Relaxed structures: Ge2Sb2SeTe4

In Ge2Sb2SeTe4, one Sb atom in 8 (next to 2 Se and 4 Te) was replaced by Cd, Sn or Pb. All runs used one cell of 36 atoms, in which the atoms and the lattice relaxed.

Ge2Sb2SeTe4 (Cm), relaxed in r2SCAN:
{"group": "Cm", "cell": {"a": 13.386, "b": 5.995, "c": 9.46, "beta": 133.21}, "sites": [["Ge", "2a", 0.0735, 0, 0.3566], ["Ge", "2a", 0.4767, 0, 0.9686], ["Sb", "2a", 0.1793, 0.5, 0.789], ["Sb", "2a", 0.3115, 0, 0.1922], ["Se", "2a", 0.2283, 0, 0.8332], ["Te", "2a", 0.0083, 0, 0.0138], ["Te", "2a", 0.1087, 0.5, 0.4104], ["Te", "2a", 0.3096, 0.5, 0.2196], ["Te", "2a", 0.4042, 0, 0.6165]]}

Ge2Sb2SeTe4 (Cm), relaxed in r2SCAN+rVV10:
{"group": "Cm", "cell": {"a": 13.268, "b": 5.958, "c": 9.362, "beta": 133.6}, "sites": [["Ge", "2a", 0.0775, 0, 0.3619], ["Ge", "2a", 0.4778, 0, 0.9705], ["Sb", "2a", 0.1812, 0.5, 0.7906], ["Sb", "2a", 0.3105, 0, 0.1915], ["Se", "2a", 0.2239, 0, 0.8264], ["Te", "2a", 0.0057, 0, 0.0094], ["Te", "2a", 0.1119, 0.5, 0.4113], ["Te", "2a", 0.3108, 0.5, 0.2262], ["Te", "2a", 0.4007, 0, 0.6121]]}

Cd substituting for Sb (next to 2 Se and 4 Te) in Ge2Sb2SeTe4 (Cm), 1 in 8, relaxed in r2SCAN:
36
Lattice="6.7536 -5.9752 6.5812 -6.7536 -5.9752 -6.5812 7.016 5.9752 -6.8573" pbc="T T T"
Sb 1.542 -2.964 -9.677
Te 1.684 0 -9.393
Te 4.414 -3.078 -8.103
Te 4.414 3.078 -8.103
Te 0.243 -2.988 -6.73
Ge 6.807 -3.011 -6.701
Ge 6.807 3.011 -6.701
Ge -0.199 -5.975 -6.53
Te 2.896 -5.975 -5.48
Te 3.031 0 -5.443
Ge -4.235 -5.975 -5.314
Ge 2.559 -2.995 -5.344
Se 5.844 -3.062 -4.321
Se 5.844 3.062 -4.321
Se -1.094 -5.975 -4.11
Sb 5.587 -5.975 -3.964
Sb -1.337 -2.946 -3.774
Cd 5.391 0 -3.834
Sb 8.295 -3.011 -3.096
Te 8.144 0 -3.03
Sb 1.405 -5.975 -2.925
Sb 1.474 0 -2.942
Te 1.571 -8.963 -2.72
Te 1.571 -2.987 -2.72
Te 4.283 -5.975 -1.421
Te 4.168 0 -1.244
Te 0.083 -5.975 -0.051
Ge 6.671 -5.975 -0.083
Te 6.997 -2.988 -0.149
Te 0.149 0 -0.052
Ge 9.312 -2.98 1.237
Te 2.786 -8.964 1.252
Ge 2.395 -5.975 1.34
Te 2.786 -2.986 1.252
Se 5.727 -5.975 2.39
Sb 5.416 -3.029 2.807

Cd substituting for Sb (next to 2 Se and 4 Te) in Ge2Sb2SeTe4 (Cm), 1 in 8, relaxed in PBEsol:
36
Lattice="6.5714 -5.9008 6.5309 -6.5714 -5.9008 -6.5309 6.7081 5.9008 -6.6831" pbc="T T T"
Sb 1.39 -2.936 -9.482
Te 1.581 0 -9.16
Te 4.089 -2.966 -7.9
Te 4.089 2.966 -7.9
Te 0.162 -2.949 -6.59
Ge -0.161 -5.901 -6.469
Ge 6.529 -2.961 -6.543
Ge 6.529 2.961 -6.543
Te 2.746 -5.901 -5.425
Te 2.863 0 -5.398
Ge -4.058 -5.901 -5.301
Ge 2.553 -2.953 -5.251
Se 5.47 -3.02 -4.185
Se 5.47 3.02 -4.185
Se -1.203 -5.901 -4.064
Sb 5.385 -5.901 -3.87
Sb -1.295 -2.937 -3.776
Cd 5.268 0 -3.847
Sb 7.961 -2.964 -2.951
Sb 1.319 -5.901 -2.857
Sb 1.369 0 -2.883
Te 7.917 0 -2.784
Te 1.518 -8.85 -2.575
Te 1.518 -2.951 -2.575
Te 4.037 -5.901 -1.289
Te 3.99 0 -1.253
Te 6.733 -2.952 -0.059
Te 0.054 -5.901 0.017
Ge 6.472 -5.901 0.003
Te 0.071 0 -0.026
Te 2.699 -8.853 1.179
Te 2.699 -2.949 1.179
Ge 2.459 -5.901 1.314
Ge 9.125 -2.948 1.28
Se 5.414 -5.901 2.433
Sb 5.276 -2.964 2.755

Cd substituting for Sb (next to 2 Se and 4 Te) in Ge2Sb2SeTe4 (Cm), 1 in 8, relaxed in r2SCAN+rVV10:
36
Lattice="6.6629 -5.9418 6.5304 -6.6629 -5.9418 -6.5304 6.8737 5.9418 -6.755" pbc="T T T"
Sb 1.485 -2.948 -9.538
Te 1.659 0 -9.264
Te 4.276 -3.077 -7.983
Te 4.276 3.077 -7.983
Te 0.189 -2.973 -6.656
Ge 6.675 -2.987 -6.591
Ge 6.675 2.987 -6.591
Ge -0.189 -5.942 -6.466
Te 2.821 -5.942 -5.442
Te 2.956 0 -5.421
Ge -4.153 -5.942 -5.289
Ge 2.537 -2.963 -5.296
Se 5.676 -3.043 -4.227
Se 5.676 3.043 -4.227
Se -1.148 -5.942 -4.055
Sb 5.486 -5.942 -3.903
Sb -1.318 -2.943 -3.761
Cd 5.354 0 -3.847
Sb 8.148 -2.994 -3.008
Sb 1.374 -5.942 -2.881
Sb 1.446 0 -2.895
Te 8.072 0 -2.907
Te 1.559 -8.913 -2.654
Te 1.559 -2.971 -2.654
Te 4.165 -5.942 -1.356
Te 4.098 0 -1.268
Te 6.852 -2.969 -0.125
Te 0.043 -5.942 -0.013
Ge 6.561 -5.942 -0.025
Te 0.112 0 -0.046
Te 2.749 -8.912 1.203
Te 2.749 -2.972 1.203
Ge 9.2 -2.978 1.235
Ge 2.404 -5.942 1.316
Se 5.57 -5.942 2.415
Sb 5.345 -2.999 2.769

Sn substituting for Sb (next to 2 Se and 4 Te) in Ge2Sb2SeTe4 (Cm), 1 in 8, relaxed in r2SCAN:
36
Lattice="6.8089 -5.9711 6.6648 -6.8089 -5.9711 -6.6648 6.9748 5.9711 -6.8448" pbc="T T T"
Sb 1.505 -2.994 -9.72
Te 1.526 0 -9.532
Te 4.303 -2.947 -8.143
Te 4.303 2.947 -8.143
Te 0.098 -2.985 -6.798
Ge 6.753 -2.995 -6.705
Ge 6.753 2.995 -6.705
Ge -0.001 -5.971 -6.366
Te 2.771 -5.971 -5.515
Te 2.768 0 -5.51
Ge 2.446 -2.989 -5.446
Ge -4.333 -5.971 -5.34
Se 5.794 -3.013 -4.307
Se 5.794 3.013 -4.307
Se -1.148 -5.971 -4.168
Sn 5.566 0 -3.954
Sb 5.584 -5.971 -3.936
Sb -1.382 -2.972 -3.822
Sb 8.314 -2.977 -3.055
Te 8.396 0 -2.861
Te 1.442 -8.956 -2.787
Sb 1.632 -5.971 -2.757
Te 1.442 -2.986 -2.787
Sb 1.678 0 -2.745
Te 4.253 -5.971 -1.447
Te 4.218 0 -1.387
Te 6.907 -2.986 -0.133
Te 0.125 0 -0.065
Te 0.128 -5.971 -0.045
Ge 6.829 -5.971 0.313
Te 2.743 -8.957 1.234
Te 2.743 -2.985 1.234
Ge 9.255 -2.982 1.219
Ge 2.457 -5.971 1.389
Se 5.635 -5.971 2.49
Sb 5.427 -2.999 2.843

Sn substituting for Sb (next to 2 Se and 4 Te) in Ge2Sb2SeTe4 (Cm), 1 in 8, relaxed in PBEsol:
36
Lattice="6.6073 -5.9013 6.5285 -6.6073 -5.9013 -6.5285 6.7419 5.9013 -6.6779" pbc="T T T"
Sb 1.422 -2.957 -9.457
Te 1.528 0 -9.179
Te 4.123 -2.815 -7.892
Te 4.123 2.815 -7.892
Te 0.109 -2.953 -6.608
Ge -0.133 -5.901 -6.477
Ge 6.57 -2.963 -6.535
Ge 6.57 2.963 -6.535
Te 2.758 -5.901 -5.449
Te 2.734 0 -5.429
Ge -4.125 -5.901 -5.262
Ge 2.53 -2.962 -5.304
Se 5.499 -2.974 -4.165
Se 5.499 2.974 -4.165
Se -1.196 -5.901 -4.095
Sn 5.394 0 -3.857
Sb 5.388 -5.901 -3.843
Sb -1.289 -2.943 -3.773
Sb 1.363 -5.901 -2.864
Sb 8.029 -2.944 -2.929
Sb 1.363 0 -2.869
Te 1.507 -8.85 -2.599
Te 1.507 -2.953 -2.599
Te 8.203 0 -2.647
Te 4.032 -5.901 -1.294
Te 4.008 0 -1.263
Te 6.716 -2.949 -0.079
Te 0.092 -5.901 -0.006
Te 0.05 0 -0.017
Ge 6.52 -5.901 0.055
Te 2.693 -8.853 1.182
Te 2.693 -2.949 1.182
Ge 9.137 -2.94 1.225
Ge 2.48 -5.901 1.338
Se 5.413 -5.901 2.456
Sb 5.318 -2.959 2.756

Sn substituting for Sb (next to 2 Se and 4 Te) in Ge2Sb2SeTe4 (Cm), 1 in 8, relaxed in r2SCAN+rVV10:
36
Lattice="6.7007 -5.9411 6.5701 -6.7007 -5.9411 -6.5701 6.8714 5.9411 -6.7551" pbc="T T T"
Sb 1.476 -2.977 -9.574
Te 1.561 0 -9.357
Te 4.23 -2.915 -8.002
Te 4.23 2.915 -8.002
Te 0.091 -2.971 -6.708
Ge 6.671 -2.981 -6.612
Ge 6.671 2.981 -6.612
Ge -0.062 -5.941 -6.369
Te 2.768 -5.941 -5.466
Te 2.765 0 -5.458
Ge 2.465 -2.978 -5.383
Ge -4.236 -5.941 -5.276
Se 5.656 -2.991 -4.23
Se 5.656 2.991 -4.23
Se -1.16 -5.941 -4.105
Sb 5.492 -5.941 -3.882
Sn 5.491 0 -3.899
Sb -1.343 -2.962 -3.776
Sb 8.177 -2.964 -3.004
Sb 1.527 -5.941 -2.761
Sb 1.559 0 -2.764
Te 8.33 0 -2.786
Te 1.485 -8.91 -2.707
Te 1.485 -2.972 -2.707
Te 4.169 -5.941 -1.379
Te 4.142 0 -1.339
Te 6.792 -2.97 -0.138
Te 0.075 0 -0.057
Te 0.09 -5.941 -0.034
Ge 6.678 -5.941 0.216
Te 2.726 -8.913 1.188
Te 2.726 -2.969 1.188
Ge 9.165 -2.964 1.187
Ge 2.459 -5.941 1.353
Se 5.537 -5.941 2.468
Sb 5.358 -2.979 2.794

Pb substituting for Sb (next to 2 Se and 4 Te) in Ge2Sb2SeTe4 (Cm), 1 in 8, relaxed in r2SCAN:
36
Lattice="6.8177 -5.9747 6.6206 -6.8177 -5.9747 -6.6206 7.0544 5.9747 -6.8706" pbc="T T T"
Sb 1.588 -2.989 -9.716
Te 1.593 0 -9.487
Te 4.417 -2.914 -8.125
Te 4.417 2.914 -8.125
Te 0.143 -2.994 -6.786
Ge 6.851 -2.997 -6.721
Ge 6.851 2.997 -6.721
Ge -0.193 -5.975 -6.483
Te 2.838 -5.975 -5.526
Te 2.759 0 -5.532
Ge -4.303 -5.975 -5.366
Ge 2.47 -3.002 -5.435
Se 5.908 -3.062 -4.329
Se 5.908 3.062 -4.329
Se -1.131 -5.975 -4.154
Sb 5.656 -5.975 -3.955
Pb 5.593 0 -3.949
Sb -1.357 -3.017 -3.785
Sb 8.405 -2.985 -3.096
Sb 1.659 -5.975 -2.87
Sb 1.53 0 -2.859
Te 8.554 0 -2.863
Te 1.487 -8.959 -2.772
Te 1.487 -2.991 -2.772
Te 4.286 -5.975 -1.464
Te 4.154 0 -1.284
Te 6.961 -2.981 -0.166
Te 0.122 0 -0.068
Te 0.168 -5.975 -0.039
Ge 6.796 -5.975 0.167
Te 2.77 -8.967 1.248
Te 2.77 -2.982 1.248
Ge 9.288 -2.973 1.185
Ge 2.48 -5.975 1.394
Se 5.727 -5.975 2.477
Sb 5.461 -2.958 2.836

Pb substituting for Sb (next to 2 Se and 4 Te) in Ge2Sb2SeTe4 (Cm), 1 in 8, relaxed in PBEsol:
36
Lattice="6.6156 -5.9067 6.5294 -6.6156 -5.9067 -6.5294 6.7703 5.9067 -6.6987" pbc="T T T"
Sb 1.428 -2.967 -9.476
Te 1.543 0 -9.175
Te 4.152 -2.686 -7.921
Te 4.152 2.686 -7.921
Te 0.111 -2.957 -6.619
Ge 6.597 -2.976 -6.576
Ge 6.597 2.976 -6.576
Ge -0.145 -5.907 -6.469
Te 2.774 -5.907 -5.471
Te 2.711 0 -5.456
Ge -4.127 -5.907 -5.263
Ge 2.521 -2.971 -5.31
Se 5.533 -3.025 -4.212
Se 5.533 3.025 -4.212
Se -1.182 -5.907 -4.099
Sb 5.425 -5.907 -3.85
Sb -1.307 -2.956 -3.782
Pb 5.433 0 -3.844
Sb 1.417 -5.907 -2.873
Sb 8.043 -2.94 -2.947
Sb 1.373 0 -2.876
Te 1.496 -8.859 -2.612
Te 1.496 -2.955 -2.612
Te 8.354 0 -2.647
Te 4.045 -5.907 -1.311
Te 3.977 0 -1.195
Te 6.727 -2.95 -0.09
Te 0.124 -5.907 -0.027
Te 0.043 0 -0.025
Ge 6.537 -5.907 0.055
Te 2.682 -8.865 1.189
Te 2.682 -2.948 1.189
Ge 9.136 -2.936 1.219
Ge 2.511 -5.907 1.337
Se 5.425 -5.907 2.46
Sb 5.308 -2.951 2.747

Pb substituting for Sb (next to 2 Se and 4 Te) in Ge2Sb2SeTe4 (Cm), 1 in 8, relaxed in r2SCAN+rVV10:
36
Lattice="6.7143 -5.9419 6.5702 -6.7143 -5.9419 -6.5702 6.9087 5.9419 -6.7783" pbc="T T T"
Sb 1.512 -2.975 -9.578
Te 1.577 0 -9.32
Te 4.29 -2.879 -7.996
Te 4.29 2.879 -7.996
Te 0.114 -2.977 -6.71
Ge 6.722 -2.987 -6.617
Ge 6.722 2.987 -6.617
Ge -0.187 -5.942 -6.481
Te 2.811 -5.942 -5.487
Te 2.742 0 -5.49
Ge 2.48 -2.982 -5.392
Ge -4.223 -5.942 -5.339
Se 5.729 -3.044 -4.238
Se 5.729 3.044 -4.238
Se -1.134 -5.942 -4.105
Sb 5.533 -5.942 -3.885
Pb 5.505 0 -3.895
Sb -1.335 -2.98 -3.76
Sb 8.226 -2.967 -3.007
Sb 1.512 -5.942 -2.884
Sb 1.429 0 -2.888
Te 8.462 0 -2.77
Te 1.511 -8.912 -2.705
Te 1.511 -2.972 -2.705
Te 4.167 -5.942 -1.376
Te 4.071 0 -1.232
Te 6.828 -2.965 -0.14
Te 0.072 0 -0.052
Te 0.123 -5.942 -0.036
Ge 6.652 -5.942 0.072
Te 2.738 -8.919 1.221
Te 2.738 -2.965 1.221
Ge 9.194 -2.96 1.178
Ge 2.475 -5.942 1.345
Se 5.589 -5.942 2.461
Sb 5.379 -2.962 2.811
